Relaxed structures: Te

Films of Te were cut with (0001) or (10-11) faces. Each has the bulk's composition, and bare surfaces. The in-plane lattice was held at the bulk's, and all atoms relaxed.

Te (P3221), relaxed in PBEsol+SOC (VASP):
{"group": "P3_221", "cell": {"a": 4.312, "c": 5.99}, "sites": [["Te", "3b", 0, 0.2849, "5/6"]]}

Te (P3221), relaxed in LAK (VASP) (doubtful: it relaxed to a cell whose proportions differ from the given one's by over 8%):
{"group": "P3_221", "cell": {"a": 4.992, "c": 5.853}, "sites": [["Te", "3b", 0, 0.2351, "5/6"]]}

Te (P3221), relaxed in PW91 (SIESTA):
{"group": "P3_221", "cell": {"a": 4.486, "c": 6.019}, "sites": [["Te", "3b", 0, 0.2788, "5/6"]]}

The (0001) surface of Te (P3221), 10.0 Å film, relaxed in PBE (GPAW) (doubtful):
5
Lattice="4.4899 0 0 -2.245 3.8884 0 0 0 20.9663" pbc="T T F"
Te 1.55 2.752 6.918
Te 3.795 1.043 8.552
Te 1.55 0 10.483
Te 1.55 2.845 12.414
Te 3.795 1.137 14.048

The (0001) surface of Te (P3221), 10.0 Å film, relaxed in PBEsol+SOC (VASP):
5
Lattice="4.3122 0 0 -2.1561 3.7345 0 0 0 20.9663" pbc="T T F"
Te 1.489 2.667 6.848
Te 3.645 1.105 8.541
Te 1.489 0 10.483
Te 1.489 2.63 12.425
Te 3.645 1.068 14.118

The (0001) surface of Te (P3221), 10.0 Å film, relaxed in LAK (VASP):
5
Lattice="4.9925 0 0 -2.4962 4.3236 0 0 0 20.9663" pbc="T T F"
Te 1.724 2.771 7.094
Te 4.22 0.707 8.56
Te 1.724 0 10.483
Te 1.724 3.616 12.407
Te -0.772 1.553 13.872

The (0001) surface of Te (P3221), 10.0 Å film, relaxed in PW91 (SIESTA):
5
Lattice="4.4862 0 0 -2.2431 3.8852 0 0 0 20.9663" pbc="T T F"
Te 1.549 2.799 6.827
Te 3.792 1.127 8.522
Te 1.549 0 10.483
Te 1.549 2.758 12.445
Te 3.792 1.086 14.139

The (10-11) surface of Te (P3221), 8.4 Å film, relaxed in PBE (GPAW) (doubtful):
8
Lattice="4.4899 0 0 -2.245 7.1057 0 0 0 20.0081" pbc="T T F"
Te 2.96 3.768 6.608
Te -1.528 6.409 7.184
Te 0.714 2.669 8.496
Te 0.714 5.995 9.627
Te 2.959 1.694 10.381
Te -1.531 5.021 11.512
Te 0.717 1.28 12.825
Te 0.715 3.922 13.4

The (10-11) surface of Te (P3221), 8.4 Å film, relaxed in PBEsol+SOC (VASP):
8
Lattice="4.3122 0 0 -2.1561 7.0615 0 0 0 20.0081" pbc="T T F"
Te 2.842 3.996 6.583
Te -1.47 6.612 7.335
Te 0.687 2.767 8.476
Te 0.686 5.911 9.657
Te 2.842 1.73 10.351
Te -1.469 4.875 11.532
Te 0.687 1.029 12.673
Te 0.686 3.646 13.425

The (10-11) surface of Te (P3221), 8.4 Å film, relaxed in LAK (VASP):
8
Lattice="4.9925 0 0 -2.4962 7.2465 0 0 0 20.0081" pbc="T T F"
Te 3.562 3.96 6.641
Te -1.365 6.593 7.405
Te 0.321 2.812 8.457
Te 0.661 6.149 9.598
Te 3.157 1.693 10.41
Te 2.817 5.03 11.551
Te 1.132 1.249 12.603
Te 1.066 3.882 13.367

The (10-11) surface of Te (P3221), 8.4 Å film, relaxed in PW91 (SIESTA):
8
Lattice="4.4862 0 0 -2.2431 7.1641 0 0 0 20.0081" pbc="T T F"
Te 2.956 3.919 6.485
Te -1.529 6.582 7.219
Te 0.715 2.744 8.442
Te 0.714 6 9.631
Te 2.957 1.753 10.377
Te -1.528 5.009 11.566
Te 0.714 1.17 12.789
Te 0.713 3.834 13.523
